Relaxed structures: InGaAs2

Films of InGaAs2 with (100) faces were cut to different thicknesses. Each has the bulk's composition, and bare surfaces. Indices refer to the conventional cell of the ordered crystal (P-4m2). On the cubic axes of the simpler crystal in which Ga and In aren't told apart, (100) is of the type {110}. The in-plane lattice was held at the bulk's, and all atoms relaxed.

InGaAs2 (P-4m2), relaxed in HSE06:
{"group": "P-4m2", "cell": {"a": 4.161, "c": 11.844}, "sites": [["As", "1a", 0, 0, 0], ["As", "1d", 0, 0, 0.5], ["As", "2f", 0.5, 0.5, 0.2317], ["Ga", "2g", 0, 0.5, 0.1164], ["In", "2g", 0, 0.5, 0.6336]]}

InGaAs2 (P-4m2), relaxed in r2SCAN+D3(BJ)-ATM:
{"group": "P-4m2", "cell": {"a": 4.138, "c": 11.794}, "sites": [["As", "1a", 0, 0, 0], ["As", "1d", 0, 0, 0.5], ["As", "2f", 0.5, 0.5, 0.2307], ["Ga", "2g", 0, 0.5, 0.1159], ["In", "2g", 0, 0.5, 0.6341]]}

The (100) surface of InGaAs2 (P-4m2), 6.2 Å film, relaxed in HSE06:
12
Lattice="4.1598 0 0 0 11.8478 0 0 0 17.1459" pbc="T T F"
As 2.08 2.756 6.226
As 2.08 9.144 6.293
In 0 7.707 6.84
Ga 0 1.598 6.893
In 2.08 4.076 8.573
As 0 5.716 8.573
Ga 2.08 10.204 8.573
As 0 11.643 8.573
Ga 0 1.598 10.253
In 0 7.707 10.306
As 2.08 2.756 10.92
As 2.08 9.144 10.853

The (100) surface of InGaAs2 (P-4m2), 6.2 Å film, relaxed in PBEsol:
12
Lattice="4.146 0 0 0 11.806 0 0 0 17.1459" pbc="T T F"
As 2.073 2.749 6.223
As 2.073 9.127 6.294
Ga 0 1.598 6.91
In 0 7.688 6.862
In 2.073 4.037 8.573
As 0 5.681 8.573
Ga 2.073 10.153 8.573
As 0 11.593 8.573
Ga 0 1.598 10.236
In 0 7.688 10.284
As 2.073 2.749 10.923
As 2.073 9.127 10.852

The (100) surface of InGaAs2 (P-4m2), 6.2 Å film, relaxed in r2SCAN:
12
Lattice="4.1539 0 0 0 11.8375 0 0 0 17.1459" pbc="T T F"
As 2.077 2.742 6.224
As 2.077 9.148 6.297
In 0 7.706 6.841
Ga 0 1.593 6.893
In 2.077 4.062 8.573
As 0 5.708 8.573
Ga 2.077 10.2 8.573
As 0 11.636 8.573
Ga 0 1.593 10.253
In 0 7.706 10.305
As 2.077 9.148 10.849
As 2.077 2.742 10.922

The (100) surface of InGaAs2 (P-4m2), 6.2 Å film, relaxed in r2SCAN+D3(BJ)-ATM:
12
Lattice="4.1377 0 0 0 11.7915 0 0 0 17.1459" pbc="T T F"
As 2.069 2.734 6.222
As 2.069 9.12 6.297
In 0 7.674 6.841
Ga 0 1.584 6.892
In 2.069 4.04 8.573
As 0 5.684 8.573
Ga 2.069 10.158 8.573
As 0 11.591 8.573
Ga 0 1.584 10.254
In 0 7.674 10.305
As 2.069 9.12 10.849
As 2.069 2.734 10.924

The (100) surface of InGaAs2 (P-4m2), 10.4 Å film, relaxed in HSE06:
20
Lattice="4.1598 0 0 0 11.8478 0 0 0 21.2919" pbc="T T F"
As 2.08 2.715 6.191
As 2.08 9.268 6.323
In 0 7.867 6.927
Ga 0 1.626 6.966
In 2.08 4.188 8.407
As 0 5.788 8.483
Ga 2.08 10.333 8.564
As 0 11.723 8.658
Ga 0 1.344 10.646
As 2.08 2.738 10.646
In 0 7.318 10.646
As 2.08 8.949 10.646
As 0 11.723 12.634
Ga 2.08 10.333 12.728
As 0 5.788 12.809
In 2.08 4.188 12.884
Ga 0 1.626 14.326
In 0 7.867 14.365
As 2.08 9.268 14.969
As 2.08 2.715 15.101

The (100) surface of InGaAs2 (P-4m2), 10.4 Å film, relaxed in PBEsol:
20
Lattice="4.146 0 0 0 11.806 0 0 0 21.2919" pbc="T T F"
As 2.073 2.704 6.199
As 2.073 9.255 6.337
Ga 0 1.628 6.993
In 0 7.856 6.965
In 2.073 4.16 8.417
As 0 5.759 8.489
Ga 2.073 10.292 8.578
As 0 11.676 8.669
Ga 0 1.337 10.646
As 2.073 2.719 10.646
In 0 7.286 10.646
As 2.073 8.915 10.646
As 0 11.676 12.623
Ga 2.073 10.292 12.714
As 0 5.759 12.803
In 2.073 4.16 12.875
Ga 0 1.628 14.298
In 0 7.856 14.327
As 2.073 9.255 14.955
As 2.073 2.704 15.093

The (100) surface of InGaAs2 (P-4m2), 10.4 Å film, relaxed in r2SCAN:
20
Lattice="4.1539 0 0 0 11.8375 0 0 0 21.2919" pbc="T T F"
As 2.077 2.696 6.193
As 2.077 9.279 6.333
In 0 7.872 6.932
Ga 0 1.617 6.969
In 2.077 4.176 8.406
As 0 5.782 8.478
Ga 2.077 10.329 8.573
As 0 11.714 8.664
Ga 0 1.342 10.646
As 2.077 2.729 10.646
In 0 7.309 10.646
As 2.077 8.944 10.646
As 0 11.714 12.628
Ga 2.077 10.329 12.719
As 0 5.782 12.814
In 2.077 4.176 12.886
Ga 0 1.617 14.322
In 0 7.872 14.36
As 2.077 9.279 14.959
As 2.077 2.696 15.099

The (100) surface of InGaAs2 (P-4m2), 10.4 Å film, relaxed in r2SCAN+D3(BJ)-ATM:
20
Lattice="4.1377 0 0 0 11.7915 0 0 0 21.2919" pbc="T T F"
As 2.069 2.684 6.197
As 2.069 9.254 6.339
In 0 7.844 6.939
Ga 0 1.607 6.976
In 2.069 4.156 8.41
As 0 5.759 8.482
Ga 2.069 10.288 8.581
As 0 11.668 8.673
Ga 0 1.339 10.646
As 2.069 2.72 10.646
In 0 7.276 10.646
As 2.069 8.907 10.646
As 0 11.668 12.619
Ga 2.069 10.288 12.711
As 0 5.759 12.81
In 2.069 4.156 12.882
Ga 0 1.607 14.316
In 0 7.844 14.353
As 2.069 9.254 14.953
As 2.069 2.684 15.095

The (100) surface of InGaAs2 (P-4m2), 14.5 Å film, relaxed in HSE06:
28
Lattice="4.1598 0 0 0 11.8478 0 0 0 25.4378" pbc="T T F"
As 2.08 2.731 6.169
As 2.08 9.296 6.323
In 0 7.89 6.918
Ga 0 1.656 6.969
In 2.08 4.216 8.376
As 0 5.819 8.481
Ga 2.08 10.381 8.552
As 0 11.759 8.673
As 2.08 2.722 10.595
In 0 7.397 10.628
As 2.08 9.007 10.636
Ga 0 1.342 10.691
In 2.08 4.263 12.719
As 0 5.838 12.719
Ga 2.08 10.373 12.719
As 0 11.771 12.719
Ga 0 1.342 14.747
As 2.08 2.722 14.843
In 0 7.397 14.809
As 2.08 9.007 14.802
As 0 11.759 16.765
Ga 2.08 10.381 16.886
As 0 5.819 16.957
In 2.08 4.216 17.062
Ga 0 1.656 18.469
In 0 7.89 18.52
As 2.08 9.296 19.115
As 2.08 2.731 19.269

The (100) surface of InGaAs2 (P-4m2), 14.5 Å film, relaxed in PBEsol:
28
Lattice="4.146 0 0 0 11.806 0 0 0 25.4378" pbc="T T F"
As 2.073 2.723 6.181
As 2.073 9.278 6.348
Ga 0 1.661 7.002
In 0 7.874 6.967
In 2.073 4.183 8.396
As 0 5.786 8.498
Ga 2.073 10.347 8.571
As 0 11.718 8.693
As 2.073 2.703 10.608
In 0 7.372 10.63
As 2.073 8.98 10.642
Ga 0 1.334 10.703
In 2.073 4.249 12.719
As 0 5.821 12.719
Ga 2.073 10.333 12.719
As 0 11.722 12.719
Ga 0 1.334 14.735
As 2.073 2.703 14.83
In 0 7.372 14.808
As 2.073 8.98 14.796
As 0 11.718 16.745
As 0 5.786 16.939
Ga 2.073 10.347 16.867
In 2.073 4.183 17.042
Ga 0 1.661 18.436
In 0 7.874 18.471
As 2.073 9.278 19.089
As 2.073 2.723 19.257

The (100) surface of InGaAs2 (P-4m2), 14.5 Å film, relaxed in r2SCAN:
28
Lattice="4.1539 0 0 0 11.8375 0 0 0 25.4378" pbc="T T F"
As 2.077 2.713 6.173
As 2.077 9.307 6.338
In 0 7.894 6.926
Ga 0 1.649 6.975
In 2.077 4.202 8.379
As 0 5.812 8.479
Ga 2.077 10.379 8.564
As 0 11.752 8.682
As 2.077 2.711 10.6
In 0 7.392 10.627
As 2.077 9.006 10.64
Ga 0 1.338 10.696
In 2.077 4.257 12.719
As 0 5.834 12.719
Ga 2.077 10.365 12.719
As 0 11.759 12.719
Ga 0 1.338 14.742
As 2.077 2.711 14.838
In 0 7.392 14.811
As 2.077 9.006 14.798
As 0 11.752 16.756
Ga 2.077 10.379 16.874
As 0 5.812 16.959
In 2.077 4.202 17.059
Ga 0 1.649 18.463
In 0 7.894 18.512
As 2.077 9.307 19.1
As 2.077 2.713 19.265

The (100) surface of InGaAs2 (P-4m2), 14.5 Å film, relaxed in r2SCAN+D3(BJ)-ATM:
28
Lattice="4.1377 0 0 0 11.7915 0 0 0 25.4378" pbc="T T F"
As 2.069 2.703 6.184
As 2.069 9.28 6.35
In 0 7.865 6.941
Ga 0 1.639 6.989
In 2.069 4.181 8.391
As 0 5.789 8.493
Ga 2.069 10.339 8.577
As 0 11.707 8.698
As 2.069 2.699 10.607
In 0 7.362 10.634
As 2.069 8.972 10.647
Ga 0 1.332 10.705
In 2.069 4.239 12.719
As 0 5.811 12.719
Ga 2.069 10.325 12.719
As 0 11.712 12.719
Ga 0 1.332 14.733
As 2.069 2.699 14.831
In 0 7.362 14.804
As 2.069 8.972 14.791
As 0 11.707 16.74
As 0 5.789 16.945
Ga 2.069 10.339 16.86
In 2.069 4.181 17.047
Ga 0 1.639 18.448
In 0 7.865 18.497
As 2.069 9.28 19.088
As 2.069 2.703 19.254

The (100) surface of InGaAs2 (P-4m2), 18.7 Å film, relaxed in HSE06:
36
Lattice="4.1598 0 0 0 11.8478 0 0 0 29.5838" pbc="T T F"
As 2.08 2.729 6.158
As 2.08 9.324 6.323
In 0 7.915 6.911
Ga 0 1.662 6.97
In 2.08 4.232 8.352
As 0 5.835 8.462
Ga 2.08 10.397 8.558
As 0 11.774 8.686
As 2.08 2.744 10.576
In 0 7.401 10.62
As 2.08 9.014 10.635
Ga 0 1.367 10.699
In 2.08 4.282 12.695
As 0 5.861 12.722
Ga 2.08 10.402 12.702
As 0 11.791 12.728
Ga 0 1.321 14.792
As 2.08 2.692 14.792
In 0 7.464 14.792
As 2.08 9.055 14.792
In 2.08 4.282 16.889
As 0 5.861 16.862
Ga 2.08 10.402 16.881
As 0 11.791 16.856
Ga 0 1.367 18.885
As 2.08 9.014 18.949
As 2.08 2.744 19.008
In 0 7.401 18.964
As 0 11.774 20.898
Ga 2.08 10.397 21.026
As 0 5.835 21.122
In 2.08 4.232 21.232
Ga 0 1.662 22.614
In 0 7.915 22.673
As 2.08 9.324 23.26
As 2.08 2.729 23.426

The (100) surface of InGaAs2 (P-4m2), 18.7 Å film, relaxed in PBEsol:
36
Lattice="4.146 0 0 0 11.806 0 0 0 29.5838" pbc="T T F"
As 2.073 2.717 6.178
As 2.073 9.31 6.359
Ga 0 1.664 7.012
In 0 7.902 6.968
In 2.073 4.2 8.377
As 0 5.803 8.486
Ga 2.073 10.363 8.589
As 0 11.733 8.718
As 2.073 2.727 10.595
In 0 7.372 10.63
Ga 0 1.362 10.721
As 2.073 8.984 10.651
In 2.073 4.265 12.706
As 0 5.841 12.733
Ga 2.073 10.366 12.708
As 0 11.746 12.737
Ga 0 1.311 14.792
As 2.073 2.672 14.792
In 0 7.446 14.792
As 2.073 9.032 14.792
As 0 11.746 16.847
In 2.073 4.265 16.878
As 0 5.841 16.85
Ga 2.073 10.366 16.876
Ga 0 1.362 18.863
As 2.073 8.984 18.932
As 2.073 2.727 18.989
In 0 7.372 18.953
As 0 11.733 20.866
Ga 2.073 10.363 20.994
As 0 5.803 21.098
In 2.073 4.2 21.207
Ga 0 1.664 22.571
In 0 7.902 22.616
As 2.073 9.31 23.225
As 2.073 2.717 23.405

The (100) surface of InGaAs2 (P-4m2), 18.7 Å film, relaxed in r2SCAN:
36
Lattice="4.1539 0 0 0 11.8375 0 0 0 29.5838" pbc="T T F"
As 2.077 2.709 6.165
As 2.077 9.336 6.343
In 0 7.92 6.921
Ga 0 1.653 6.98
In 2.077 4.218 8.357
As 0 5.828 8.461
Ga 2.077 10.395 8.575
As 0 11.767 8.699
As 2.077 2.734 10.583
In 0 7.394 10.621
As 2.077 9.012 10.643
Ga 0 1.364 10.708
In 2.077 4.274 12.7
As 0 5.856 12.726
Ga 2.077 10.397 12.705
As 0 11.78 12.73
Ga 0 1.314 14.792
As 2.077 2.678 14.792
In 0 7.464 14.792
As 2.077 9.058 14.792
In 2.077 4.274 16.884
As 0 5.856 16.858
Ga 2.077 10.397 16.879
As 0 11.78 16.853
Ga 0 1.364 18.876
As 2.077 9.012 18.941
As 2.077 2.734 19.001
In 0 7.394 18.963
As 0 11.767 20.885
Ga 2.077 10.395 21.009
As 0 5.828 21.123
In 2.077 4.218 21.227
Ga 0 1.653 22.604
In 0 7.92 22.662
As 2.077 9.336 23.241
As 2.077 2.709 23.419

The (100) surface of InGaAs2 (P-4m2), 18.7 Å film, relaxed in r2SCAN+D3(BJ)-ATM:
36
Lattice="4.1377 0 0 0 11.7915 0 0 0 29.5838" pbc="T T F"
As 2.069 2.697 6.184
As 2.069 9.31 6.363
In 0 7.892 6.944
Ga 0 1.642 7.003
In 2.069 4.198 8.376
As 0 5.805 8.482
Ga 2.069 10.355 8.598
As 0 11.722 8.725
As 2.069 2.724 10.598
In 0 7.363 10.636
Ga 0 1.36 10.725
As 2.069 8.976 10.658
In 2.069 4.257 12.709
As 0 5.833 12.735
Ga 2.069 10.357 12.711
As 0 11.733 12.738
Ga 0 1.306 14.792
As 2.069 2.664 14.792
In 0 7.438 14.792
As 2.069 9.026 14.792
As 0 5.833 16.849
As 0 11.733 16.846
In 2.069 4.257 16.875
Ga 2.069 10.357 16.873
Ga 0 1.36 18.859
In 0 7.363 18.948
As 2.069 8.976 18.926
As 2.069 2.724 18.986
As 0 11.722 20.859
Ga 2.069 10.355 20.986
As 0 5.805 21.102
In 2.069 4.198 21.208
Ga 0 1.642 22.581
In 0 7.892 22.64
As 2.069 9.31 23.221
As 2.069 2.697 23.4
